Relaxed structures: Zr4CN2

A uniaxial stress strained Zr4CN2 along [110]. Positive strain is tensile. Indices refer to the conventional cell of the ordered crystal (I4/mmm). The atoms and the rest of the lattice relaxed, so that the only stress is the imposed one.

Zr4CN2 (I4/mmm), relaxed in PBEsol (VASP):
{"group": "I4/mmm", "cell": {"a": 4.572, "c": 9.291}, "sites": [["C", "2b", 0, 0, 0.5], ["N", "4d", 0, 0.5, 0.25], ["Zr", "4c", 0, 0.5, 0], ["Zr", "4e", 0, 0, 0.2621]]}

Zr4CN2 (I4/mmm), +1% uniaxial strain along [110], relaxed in PBEsol (VASP):
{"group": "Fmmm", "cell": {"a": 6.436, "b": 6.53, "c": 9.274}, "sites": [["C", "4b", 0, 0, 0.5], ["N", "8f", 0.25, 0.25, 0.25], ["Zr", "8e", 0.25, 0.25, 0], ["Zr", "8i", 0, 0, 0.262]]}

Zr4CN2 (I4/mmm), +2% uniaxial strain along [110], relaxed in PBEsol (VASP):
{"group": "Fmmm", "cell": {"a": 6.41, "b": 6.594, "c": 9.255}, "sites": [["C", "4b", 0, 0, 0.5], ["N", "8f", 0.25, 0.25, 0.25], ["Zr", "8e", 0.25, 0.25, 0], ["Zr", "8i", 0, 0, 0.2618]]}

Zr4CN2 (I4/mmm), +3% uniaxial strain along [110], relaxed in PBEsol (VASP):
{"group": "Fmmm", "cell": {"a": 6.385, "b": 6.659, "c": 9.235}, "sites": [["C", "4b", 0, 0, 0.5], ["N", "8f", 0.25, 0.25, 0.25], ["Zr", "8e", 0.25, 0.25, 0], ["Zr", "8i", 0, 0, 0.2616]]}

Zr4CN2 (I4/mmm), +3% uniaxial strain along [110], other dimensions held, relaxed in PBEsol (VASP):
{"group": "Fmmm", "cell": {"a": 6.465, "b": 6.659, "c": 9.291}, "sites": [["C", "4b", 0, 0, 0.5], ["N", "8f", 0.25, 0.25, 0.25], ["Zr", "8e", 0.25, 0.25, 0], ["Zr", "8i", 0, 0, 0.2624]]}
